Relaxed structures: Ta4TiC5

Films of Ta4TiC5 with (010) faces were cut to different thicknesses. Each has the bulk's composition, and bare surfaces. The in-plane lattice was held at the bulk's, and all atoms relaxed.

Ta4TiC5 (Immm), relaxed in PBEsol (GPAW):
{"group": "Immm", "cell": {"a": 3.131, "b": 4.41, "c": 15.624}, "sites": [["C", "2d", 0, 0.5, 0], ["C", "4j", 0, 0.5, 0.2], ["C", "4j", 0, 0.5, 0.4018], ["Ta", "4i", 0, 0, 0.1988], ["Ta", "4i", 0, 0, 0.4017], ["Ti", "2a", 0, 0, 0]]}

The (010) surface of Ta4TiC5 (Immm), 4.4 Å film, relaxed in r2SCAN (VASP):
20
Lattice="15.7171 0 0 0 3.1488 0 0 0 15.2043" pbc="T T F"
C 0 0 6.449
C 3.143 0 6.462
C 6.301 0 6.506
C 9.416 0 6.506
C 12.574 0 6.462
Ta 1.555 1.574 6.589
Ta 4.719 1.574 6.597
Ti 7.859 1.574 6.593
Ta 10.998 1.574 6.597
Ta 14.163 1.574 6.589
Ti 0 0 8.611
Ta 3.14 0 8.607
Ta 6.304 0 8.615
Ta 9.413 0 8.615
Ta 12.577 0 8.607
C 1.558 1.574 8.698
C 4.715 1.574 8.742
C 11.002 1.574 8.742
C 14.159 1.574 8.698
C 7.859 1.574 8.755

The (010) surface of Ta4TiC5 (Immm), 4.4 Å film, relaxed in PBEsol (GPAW):
20
Lattice="15.6238 0 0 0 3.1309 0 0 0 15.2043" pbc="T T F"
C 0 0 6.439
C 3.128 0 6.461
C 6.27 0 6.505
C 9.354 0 6.505
C 12.496 0 6.461
Ta 1.545 1.565 6.588
Ta 4.698 1.565 6.602
Ti 7.812 1.565 6.606
Ta 10.926 1.565 6.602
Ta 14.079 1.565 6.588
Ti 0 0 8.598
Ta 3.114 0 8.602
Ta 6.267 0 8.616
Ta 9.357 0 8.616
Ta 12.51 0 8.602
C 1.542 1.565 8.699
C 4.684 1.565 8.743
C 10.94 1.565 8.743
C 14.082 1.565 8.699
C 7.812 1.565 8.765

The (010) surface of Ta4TiC5 (Immm), 6.6 Å film, relaxed in r2SCAN (VASP):
30
Lattice="15.7171 0 0 0 3.1488 0 0 0 17.4085" pbc="T T F"
C 0 0 6.436
C 3.147 0 6.398
C 6.299 0 6.446
C 9.419 0 6.446
C 12.57 0 6.398
Ta 1.565 1.574 6.633
Ta 4.728 1.574 6.627
Ti 7.859 1.574 6.582
Ta 10.989 1.574 6.627
Ta 14.152 1.574 6.633
Ti 0 0 8.704
Ta 3.134 0 8.704
Ta 6.354 0 8.704
Ta 9.363 0 8.704
Ta 12.583 0 8.704
C 1.55 1.574 8.704
C 4.723 1.574 8.704
C 7.859 1.574 8.704
C 10.994 1.574 8.704
C 14.167 1.574 8.704
Ta 1.565 1.574 10.776
Ta 4.728 1.574 10.781
Ti 7.859 1.574 10.826
Ta 10.989 1.574 10.781
Ta 14.152 1.574 10.776
C 0 0 10.973
C 3.147 0 11.011
C 6.299 0 10.962
C 9.419 0 10.962
C 12.57 0 11.011

The (010) surface of Ta4TiC5 (Immm), 6.6 Å film, relaxed in PBEsol (GPAW):
30
Lattice="15.6238 0 0 0 3.1309 0 0 0 17.4085" pbc="T T F"
C 0 0 6.446
C 3.13 0 6.412
C 12.494 0 6.412
C 6.269 0 6.455
C 9.355 0 6.455
Ta 1.555 1.565 6.639
Ta 4.704 1.565 6.633
Ti 7.812 1.565 6.6
Ta 10.92 1.565 6.633
Ta 14.069 1.565 6.639
Ti 0 0 8.704
Ta 3.116 0 8.704
Ta 6.309 0 8.704
Ta 9.315 0 8.704
Ta 12.508 0 8.704
C 1.538 1.565 8.704
C 4.695 1.565 8.704
C 7.812 1.565 8.704
C 10.929 1.565 8.704
C 14.086 1.565 8.704
Ta 1.555 1.565 10.77
Ta 4.704 1.565 10.776
Ti 7.812 1.565 10.808
Ta 10.92 1.565 10.776
Ta 14.069 1.565 10.77
C 0 0 10.962
C 3.13 0 10.997
C 6.269 0 10.953
C 9.355 0 10.953
C 12.494 0 10.997

The (010) surface of Ta4TiC5 (Immm), 8.8 Å film, relaxed in r2SCAN (VASP):
40
Lattice="15.7171 0 0 0 3.1488 0 0 0 19.6128" pbc="T T F"
C 0 0 6.425
C 3.15 0 6.418
C 12.567 0 6.418
C 6.299 0 6.468
C 9.418 0 6.468
Ta 1.567 1.574 6.606
Ta 4.736 1.574 6.61
Ti 7.859 1.574 6.604
Ta 10.982 1.574 6.61
Ta 14.15 1.574 6.606
C 1.547 1.574 8.645
C 14.17 1.574 8.645
Ti 0 0 8.738
C 4.72 1.574 8.654
C 7.859 1.574 8.686
C 10.998 1.574 8.654
Ta 3.141 0 8.764
Ta 6.329 0 8.768
Ta 9.389 0 8.768
Ta 12.576 0 8.764
Ta 1.53 1.574 10.845
Ta 4.718 1.574 10.848
Ta 11 1.574 10.848
Ta 14.187 1.574 10.845
C 0 0 10.927
Ti 7.859 1.574 10.875
C 3.139 0 10.959
C 6.311 0 10.968
C 9.406 0 10.968
C 12.578 0 10.959
Ti 0 0 13.009
Ta 3.123 0 13.002
Ta 6.292 0 13.007
Ta 9.425 0 13.007
Ta 12.594 0 13.002
C 1.559 1.574 13.145
C 14.158 1.574 13.145
C 4.709 1.574 13.195
C 7.859 1.574 13.188
C 11.008 1.574 13.195

The (010) surface of Ta4TiC5 (Immm), 8.8 Å film, relaxed in PBEsol (GPAW):
40
Lattice="15.6238 0 0 0 3.1309 0 0 0 19.6128" pbc="T T F"
C 0 0 6.437
C 3.133 0 6.434
C 12.491 0 6.434
C 6.269 0 6.482
C 9.355 0 6.482
Ta 1.557 1.565 6.618
Ta 4.709 1.565 6.623
Ti 7.812 1.565 6.625
Ta 10.914 1.565 6.623
Ta 14.066 1.565 6.618
Ti 0 0 8.742
C 1.534 1.565 8.656
C 4.691 1.565 8.666
C 7.812 1.565 8.697
C 10.932 1.565 8.666
C 14.09 1.565 8.656
Ta 3.119 0 8.761
Ta 6.289 0 8.767
Ta 9.335 0 8.767
Ta 12.505 0 8.761
Ta 1.523 1.565 10.845
Ta 14.101 1.565 10.845
C 0 0 10.915
C 3.12 0 10.947
C 12.503 0 10.947
Ta 4.693 1.565 10.851
Ti 7.812 1.565 10.871
Ta 10.931 1.565 10.851
C 6.278 0 10.957
C 9.346 0 10.957
Ti 0 0 12.988
Ta 3.103 0 12.99
Ta 6.254 0 12.995
Ta 9.369 0 12.995
Ta 12.521 0 12.99
C 1.543 1.565 13.131
C 14.081 1.565 13.131
C 4.679 1.565 13.179
C 7.812 1.565 13.176
C 10.945 1.565 13.179
